Ca2La2Rh (P4/mmm)

This crystal was derived from Ca2La2Ru (P4/mmm) by replacing Ru by Rh.

r2SCAN: meta-GGA DFT (our DFT code), gave the structure
PBEsol: plane-wave DFT (our DFT code), relaxed for itself

Computing times, on virtual CPUs of a shared AMD EPYC server
Method | k-points | One run
r2SCAN (our DFT code) | 7×7×7 | 44 s on 1 CPU
PBEsol (our DFT code) | 7×7×7 | 35 s on 1 CPU
mBEEF (VASP) | 7×7×7 | not given
r2SCAN+rVV10 (VASP) | 7×7×7 | not given
HSE06 (our DFT code) | 6×6×6 | 46 s on 4 CPUs
PBEsol+DMFT (w2dynamics) | 6×6×6 | not given
One run is the wall time to compute the 5-atom cell from scratch, at fixed geometry with those k-points, plus any analysis of its bands, orbitals and charges, which differs between methods. DMFT's k-points and times are for primitive cells, which can have fewer atoms, and one run covers its bands and all the iterations of its loop.

The plasma energy is the unscreened one, from the bands' slopes on the Fermi surface, which was sampled on a fine grid of its own, and not on the k-mesh. It is not the plasmon's energy, which is shifted by transitions between bands. Among metals that have been measured, Drude fits to optical data mostly come within 10% of such values for simple and noble metals. They are up to about 40% lower for transition metals and their compounds, and lower still for strongly correlated ones. The mean over directions is a root mean square. The resistivity is only the part that phonons cause in a perfect, ordered crystal, by the Boltzmann equation with harmonic phonons and no thermal expansion. In tests, half of 74 compounds measured 1.1 to 2 times r2SCAN's value, or 1.2 to 2.1 times PBEsol's, in part from their defects. A quarter measured more, carbides often several times as much, and a few about a third less than was computed. The mean over directions is the inverse of the mean conductivity, and is near a polycrystal's value.

The crystal is tetragonal (P4/mmm). Its primitive cell in fractional coordinates:
a, b, c = 5.57, 5.57, 5.928 Å; α, β, γ = 90°, 90°, 90°
Ca 0 0 0
Ca 0.5 0.5 0
Rh 0 0 0.5
La 0 0.5 0.5
La 0.5 0 0.5

Property | Method and value
Formation energy (eV/atom) | r2SCAN gives −0.333, PBEsol gives −0.251
Volume per atom (Å³) | r2SCAN gives 36.78, PBEsol gives 35.03
Resistivity from phonons at 300 K (mean over directions), in μΩ cm | r2SCAN gives 69.4, PBEsol gives 63.9
Drude plasma energy (mean over directions), in eV | r2SCAN gives 2.85, PBEsol gives 2.95

It has no band gap in r2SCAN. It has none in HSE06 either. MS2 in the program GPAW has no result, as it didn't converge within the allowed steps. Dynamical mean-field theory (PBEsol+DMFT in w2dynamics; U = 4.5 eV and J = 0.67 eV on Rh d; no 4f states) describes the paramagnet at 600 K. Such results depend on U and J. The paramagnet is a Fermi liquid. It has a mass enhancement of 1.0 and no large unscreened d moment.

At 0 K, r2SCAN finds no imaginary vibration in a supercell of 40 atoms.